Relaxed structures: V2MoMn

The amount of Ti in V2MoMn was varied, by putting it in place of one V atom in cells of 32, 16 and 8 atoms. In each cell the atoms and the lattice relaxed.

V2MoMn (Fm-3m), relaxed in LDA (VASP):
{"group": "Fm-3m", "cell": {"a": 5.841}, "sites": [["Mn", "4b", 0, 0, 0.5], ["Mo", "4a", 0, 0, 0], ["V", "8c", 0.25, 0.25, 0.25]]}

V2MoMn (Fm-3m), relaxed in r2SCAN+SOC (our DFT code):
{"group": "Fm-3m", "cell": {"a": 5.92}, "sites": [["Mn", "4b", 0, 0, 0.5], ["Mo", "4a", 0, 0, 0], ["V", "8c", 0.25, 0.25, 0.25]]}

V2MoMn (Fm-3m), relaxed in r2SCAN-L (VASP):
{"group": "Fm-3m", "cell": {"a": 5.944}, "sites": [["Mn", "4b", 0, 0, 0.5], ["Mo", "4a", 0, 0, 0], ["V", "8c", 0.25, 0.25, 0.25]]}

V2MoMn (Fm-3m), relaxed in HSE12s (our DFT code):
{"group": "Fm-3m", "cell": {"a": 5.895}, "sites": [["Mn", "4b", 0, 0, 0.5], ["Mo", "4a", 0, 0, 0], ["V", "8c", 0.25, 0.25, 0.25]]}

Ti substituting for V in V2MoMn (Fm-3m), 6.25% Ti, relaxed in r2SCAN (our DFT code):
{"group": "F-43m", "cell": {"a": 11.866}, "sites": [["Mn", "16e", 0.1243, 0.1243, 0.3757], ["Mn", "16e", 0.1265, 0.1265, 0.8735], ["Mo", "16e", 0.1249, 0.1249, 0.6249], ["Mo", "16e", 0.1265, 0.1265, 0.1265], ["Ti", "4a", 0, 0, 0], ["V", "4b", 0, 0, 0.5], ["V", "4c", 0.25, 0.25, 0.25], ["V", "4d", 0.25, 0.25, 0.75], ["V", "24f", 0, 0, 0.2504], ["V", "24g", 0.0002, 0.25, 0.75]]}

Ti substituting for V in V2MoMn (Fm-3m), 6.25% Ti, relaxed in PBEsol (our DFT code):
{"group": "F-43m", "cell": {"a": 11.792}, "sites": [["Mn", "16e", 0.1244, 0.1244, 0.3756], ["Mn", "16e", 0.1264, 0.1264, 0.8736], ["Mo", "16e", 0.1249, 0.1249, 0.6249], ["Mo", "16e", 0.1263, 0.1263, 0.1263], ["Ti", "4a", 0, 0, 0], ["V", "4b", 0, 0, 0.5], ["V", "4c", 0.25, 0.25, 0.25], ["V", "4d", 0.25, 0.25, 0.75], ["V", "24f", 0, 0, 0.2504], ["V", "24g", 0.0001, 0.25, 0.75]]}

Ti substituting for V in V2MoMn (Fm-3m), 6.25% Ti, relaxed in LDA (VASP):
{"group": "F-43m", "cell": {"a": 11.704}, "sites": [["Mn", "16e", 0.1244, 0.1244, 0.3756], ["Mn", "16e", 0.1263, 0.1263, 0.8737], ["Mo", "16e", 0.1249, 0.1249, 0.6249], ["Mo", "16e", 0.1262, 0.1262, 0.1262], ["Ti", "4a", 0, 0, 0], ["V", "4b", 0, 0, 0.5], ["V", "4c", 0.25, 0.25, 0.25], ["V", "4d", 0.25, 0.25, 0.75], ["V", "24f", 0, 0, 0.2504], ["V", "24g", 0.0001, 0.25, 0.75]]}

Ti substituting for V in V2MoMn (Fm-3m), 6.25% Ti, relaxed in r2SCAN+SOC (our DFT code):
{"group": "F-43m", "cell": {"a": 11.866}, "sites": [["Mn", "16e", 0.1243, 0.1243, 0.3757], ["Mn", "16e", 0.1265, 0.1265, 0.8735], ["Mo", "16e", 0.1249, 0.1249, 0.6249], ["Mo", "16e", 0.1265, 0.1265, 0.1265], ["Ti", "4a", 0, 0, 0], ["V", "4b", 0, 0, 0.5], ["V", "4c", 0.25, 0.25, 0.25], ["V", "4d", 0.25, 0.25, 0.75], ["V", "24f", 0, 0, 0.2504], ["V", "24g", 0.0002, 0.25, 0.75]]}

Ti substituting for V in V2MoMn (Fm-3m), 6.25% Ti, relaxed in r2SCAN-L (VASP):
{"group": "F-43m", "cell": {"a": 11.912}, "sites": [["Mn", "16e", 0.1245, 0.1245, 0.3755], ["Mn", "16e", 0.1264, 0.1264, 0.8736], ["Mo", "16e", 0.1248, 0.1248, 0.6248], ["Mo", "16e", 0.1264, 0.1264, 0.1264], ["Ti", "4a", 0, 0, 0], ["V", "4b", 0, 0, 0.5], ["V", "4c", 0.25, 0.25, 0.25], ["V", "4d", 0.25, 0.25, 0.75], ["V", "24f", 0, 0, 0.2503], ["V", "24g", 0.0002, 0.25, 0.75]]}

Ti substituting for V in V2MoMn (Fm-3m), 6.25% Ti, relaxed in HSE06 (our DFT code):
{"group": "F-43m", "cell": {"a": 11.81}, "sites": [["Mn", "16e", 0.124, 0.124, 0.376], ["Mn", "16e", 0.1265, 0.1265, 0.8735], ["Mo", "16e", 0.1249, 0.1249, 0.6249], ["Mo", "16e", 0.1268, 0.1268, 0.1268], ["Ti", "4a", 0, 0, 0], ["V", "4b", 0, 0, 0.5], ["V", "4c", 0.25, 0.25, 0.25], ["V", "4d", 0.25, 0.25, 0.75], ["V", "24f", 0, 0, 0.2504], ["V", "24g", 0.0003, 0.25, 0.75]]}

Ti substituting for V in V2MoMn (Fm-3m), 6.25% Ti, relaxed in HSE12s (our DFT code):
{"group": "F-43m", "cell": {"a": 11.816}, "sites": [["Mn", "16e", 0.1238, 0.1238, 0.3762], ["Mn", "16e", 0.1266, 0.1266, 0.8734], ["Mo", "16e", 0.1249, 0.1249, 0.6249], ["Mo", "16e", 0.1271, 0.1271, 0.1271], ["Ti", "4a", 0, 0, 0], ["V", "4b", 0, 0, 0.5], ["V", "4c", 0.25, 0.25, 0.25], ["V", "4d", 0.25, 0.25, 0.75], ["V", "24f", 0, 0, 0.2509], ["V", "24g", 0.0003, 0.25, 0.75]]}

Ti substituting for V in V2MoMn (Fm-3m), 12.5% Ti, relaxed in r2SCAN (our DFT code):
{"group": "P-43m", "cell": {"a": 5.946}, "sites": [["Mn", "4e", 0.2483, 0.2483, 0.2483], ["Mo", "4e", 0.2475, 0.2475, 0.7525], ["Ti", "1b", 0.5, 0.5, 0.5], ["V", "1a", 0, 0, 0], ["V", "3c", 0, 0.5, 0.5], ["V", "3d", 0, 0, 0.5]]}

Ti substituting for V in V2MoMn (Fm-3m), 12.5% Ti, relaxed in PBEsol (our DFT code):
{"group": "P-43m", "cell": {"a": 5.908}, "sites": [["Mn", "4e", 0.2484, 0.2484, 0.2484], ["Mo", "4e", 0.2478, 0.2478, 0.7522], ["Ti", "1b", 0.5, 0.5, 0.5], ["V", "1a", 0, 0, 0], ["V", "3c", 0, 0.5, 0.5], ["V", "3d", 0, 0, 0.5]]}

Ti substituting for V in V2MoMn (Fm-3m), 12.5% Ti, relaxed in LDA (VASP):
{"group": "P-43m", "cell": {"a": 5.863}, "sites": [["Mn", "4e", 0.2485, 0.2485, 0.2485], ["Mo", "4e", 0.2478, 0.2478, 0.7522], ["Ti", "1b", 0.5, 0.5, 0.5], ["V", "1a", 0, 0, 0], ["V", "3c", 0, 0.5, 0.5], ["V", "3d", 0, 0, 0.5]]}

Ti substituting for V in V2MoMn (Fm-3m), 12.5% Ti, relaxed in r2SCAN+SOC (our DFT code):
{"group": "P-43m", "cell": {"a": 5.946}, "sites": [["Mn", "4e", 0.2483, 0.2483, 0.2483], ["Mo", "4e", 0.2475, 0.2475, 0.7525], ["Ti", "1b", 0.5, 0.5, 0.5], ["V", "1a", 0, 0, 0], ["V", "3c", 0, 0.5, 0.5], ["V", "3d", 0, 0, 0.5]]}

Ti substituting for V in V2MoMn (Fm-3m), 12.5% Ti, relaxed in r2SCAN-L (VASP):
{"group": "P-43m", "cell": {"a": 5.97}, "sites": [["Mn", "4e", 0.2481, 0.2481, 0.2481], ["Mo", "4e", 0.2476, 0.2476, 0.7524], ["Ti", "1b", 0.5, 0.5, 0.5], ["V", "1a", 0, 0, 0], ["V", "3c", 0, 0.5, 0.5], ["V", "3d", 0, 0, 0.5]]}

Ti substituting for V in V2MoMn (Fm-3m), 12.5% Ti, relaxed in HSE06 (our DFT code):
{"group": "P-43m", "cell": {"a": 5.918}, "sites": [["Mn", "4e", 0.2487, 0.2487, 0.2487], ["Mo", "4e", 0.2467, 0.2467, 0.7533], ["Ti", "1b", 0.5, 0.5, 0.5], ["V", "1a", 0, 0, 0], ["V", "3c", 0, 0.5, 0.5], ["V", "3d", 0, 0, 0.5]]}

Ti substituting for V in V2MoMn (Fm-3m), 12.5% Ti, relaxed in HSE12s (our DFT code):
{"group": "P-43m", "cell": {"a": 5.919}, "sites": [["Mn", "4e", 0.2493, 0.2493, 0.2493], ["Mo", "4e", 0.246, 0.246, 0.754], ["Ti", "1b", 0.5, 0.5, 0.5], ["V", "1a", 0, 0, 0], ["V", "3c", 0, 0.5, 0.5], ["V", "3d", 0, 0, 0.5]]}

Ti substituting for V in V2MoMn (Fm-3m), 25% Ti, relaxed in r2SCAN (our DFT code):
8
Lattice="0 -2.9821 -2.9821 0 -2.9821 2.9821 -5.978 0 0" pbc="T T T"
Ti -4.484 -1.491 -1.491
V -1.495 -1.491 -1.491
Mo -2.957 -2.982 0
Mn -0.022 -2.982 0
Mn -2.967 0 0
Mo -0.032 0 0
V -4.484 -1.491 1.491
V -1.495 -1.491 1.491

Ti substituting for V in V2MoMn (Fm-3m), 25% Ti, relaxed in PBEsol (our DFT code):
8
Lattice="0 -2.9629 -2.9629 0 -2.9629 2.9629 -5.9368 0 0" pbc="T T T"
Ti -4.453 -1.481 -1.481
V -1.484 -1.481 -1.481
Mo -2.94 -2.963 0
Mn -0.021 -2.963 0
Mn -2.947 0 0
Mo -0.028 0 0
V -4.453 -1.481 1.481
V -1.484 -1.481 1.481

Ti substituting for V in V2MoMn (Fm-3m), 25% Ti, relaxed in LDA (VASP):
8
Lattice="0 -2.9406 -2.9406 0 -2.9406 2.9406 -5.8872 0 0" pbc="T T T"
Ti -4.415 -1.47 -1.47
V -1.472 -1.47 -1.47
Mo -2.917 -2.941 0
Mn -0.019 -2.941 0
Mn -2.925 0 0
Mo -0.027 0 0
V -4.415 -1.47 1.47
V -1.472 -1.47 1.47

Ti substituting for V in V2MoMn (Fm-3m), 25% Ti, relaxed in r2SCAN+SOC (our DFT code):
8
Lattice="0 -2.9823 -2.9823 0 -2.9823 2.9823 -5.9784 0 0" pbc="T T T"
Ti -4.484 -1.491 -1.491
V -1.495 -1.491 -1.491
Mo -2.957 -2.982 0
Mn -0.022 -2.982 0
Mn -2.967 0 0
Mo -0.032 0 0
V -4.484 -1.491 1.491
V -1.495 -1.491 1.491

Ti substituting for V in V2MoMn (Fm-3m), 25% Ti, relaxed in r2SCAN-L (VASP):
8
Lattice="0 -2.9942 -2.9942 0 -2.9942 2.9942 -5.9989 0 0" pbc="T T T"
Ti -4.499 -1.497 -1.497
V -1.5 -1.497 -1.497
Mo -2.968 -2.994 0
Mn -0.018 -2.994 0
Mn -2.981 0 0
Mo -0.032 0 0
V -4.499 -1.497 1.497
V -1.5 -1.497 1.497

Ti substituting for V in V2MoMn (Fm-3m), 25% Ti, relaxed in HSE06 (our DFT code):
8
Lattice="0 -2.9683 -2.9683 0 -2.9683 2.9683 -5.9479 0 0" pbc="T T T"
Ti -4.461 -1.484 -1.484
V -1.487 -1.484 -1.484
Mo -2.935 -2.968 0
Mn -0.019 -2.968 0
Mn -2.955 0 0
Mo -0.039 0 0
V -4.461 -1.484 1.484
V -1.487 -1.484 1.484

Ti substituting for V in V2MoMn (Fm-3m), 25% Ti, relaxed in HSE12s (our DFT code):
8
Lattice="0 -2.9717 -2.9717 0 -2.9717 2.9717 -5.9513 0 0" pbc="T T T"
Ti -4.463 -1.486 -1.486
V -1.488 -1.486 -1.486
Mo -2.926 -2.972 0
Mn -0.009 -2.972 0
Mn -2.966 0 0
Mo -0.05 0 0
V -4.463 -1.486 1.486
V -1.488 -1.486 1.486
